Relaxed structures: Al4ZrGeO10

In Al4ZrGeO10, every O atom was replaced by S or Se. Each began in the structure of Al4ZrGeO10, and the atoms and the lattice relaxed within its symmetry.

Al4ZrGeS10 (Amm2), relaxed in PBEsol (GPAW):
{"group": "Amm2", "cell": {"a": 11.587, "b": 4.795, "c": 11.81}, "sites": [["Al", "4c", 0.1873, 0, 0.6438], ["Al", "4c", 0.3015, 0, 0.3532], ["Ge", "2a", 0, 0, 0.3081], ["S", "2a", 0, 0, 0.7434], ["S", "2b", 0.5, 0, 0.2731], ["S", "4c", 0.1339, 0, 0.4501], ["S", "4c", 0.1765, 0, 0.1817], ["S", "4c", 0.3046, 0, 0.8139], ["S", "4c", 0.3649, 0, 0.5439], ["Zr", "2b", 0.5, 0, 0.7024]]}

Al4ZrGeSe10 (Amm2), relaxed in PBEsol (GPAW):
{"group": "Amm2", "cell": {"a": 12.08, "b": 5.152, "c": 12.441}, "sites": [["Al", "4c", 0.188, 0, 0.6469], ["Al", "4c", 0.3034, 0, 0.3501], ["Ge", "2a", 0, 0, 0.3044], ["Se", "2a", 0, 0, 0.7451], ["Se", "2b", 0.5, 0, 0.2654], ["Se", "4c", 0.1353, 0, 0.4522], ["Se", "4c", 0.1828, 0, 0.1797], ["Se", "4c", 0.3056, 0, 0.8173], ["Se", "4c", 0.3692, 0, 0.5435], ["Zr", "2b", 0.5, 0, 0.7059]]}
